Relaxed structures: Sc2Ge2Se5

Biaxial strain was applied to a sheet of Sc2Ge2Se5 in its plane. Positive strain is tensile. Only the atoms relaxed in the strained cells.

A sheet of Sc2Ge2Se5, relaxed in LDA (Quantum ESPRESSO):
9
Lattice="3.8365 0 0 -1.9182 3.3225 0 0 0 25.8236" pbc="T T F"
Se 0 2.215 6.625
Sc 0 0 7.923
Se 1.918 1.107 9.666
Ge 0 2.215 11.306
Se 0 0 12.912
Ge 1.918 1.107 14.518
Se 0 2.215 16.157
Sc 0 0 17.9
Se 1.918 1.107 19.199

A sheet of Sc2Ge2Se5, -1% biaxial strain in its plane, relaxed in LDA (Quantum ESPRESSO):
9
Lattice="3.7991 0 0 -1.8995 3.2901 0 0 0 25.8236" pbc="T T F"
Se 0 2.193 6.565
Sc 0 0 7.886
Se 1.9 1.097 9.64
Ge 0 2.193 11.29
Se 0 0 12.912
Ge 1.9 1.097 14.533
Se 0 2.193 16.184
Sc 0 0 17.937
Se 1.9 1.097 19.259

A sheet of Sc2Ge2Se5, +1% biaxial strain in its plane, relaxed in LDA (Quantum ESPRESSO):
9
Lattice="3.8758 0 0 -1.9379 3.3566 0 0 0 25.8236" pbc="T T F"
Se 0 2.238 6.687
Sc 0 0 7.961
Se 1.938 1.119 9.693
Ge 0 2.238 11.321
Se 0 0 12.912
Ge 1.938 1.119 14.503
Se 0 2.238 16.131
Sc 0 0 17.862
Se 1.938 1.119 19.136

A sheet of Sc2Ge2Se5, +2% biaxial strain in its plane, relaxed in LDA (Quantum ESPRESSO):
9
Lattice="3.9142 0 0 -1.9571 3.3898 0 0 0 25.8236" pbc="T T F"
Se 0 2.26 6.75
Sc 0 0 7.999
Se 1.957 1.13 9.719
Ge 0 2.26 11.336
Se 0 0 12.912
Ge 1.957 1.13 14.487
Se 0 2.26 16.104
Sc 0 0 17.824
Se 1.957 1.13 19.074
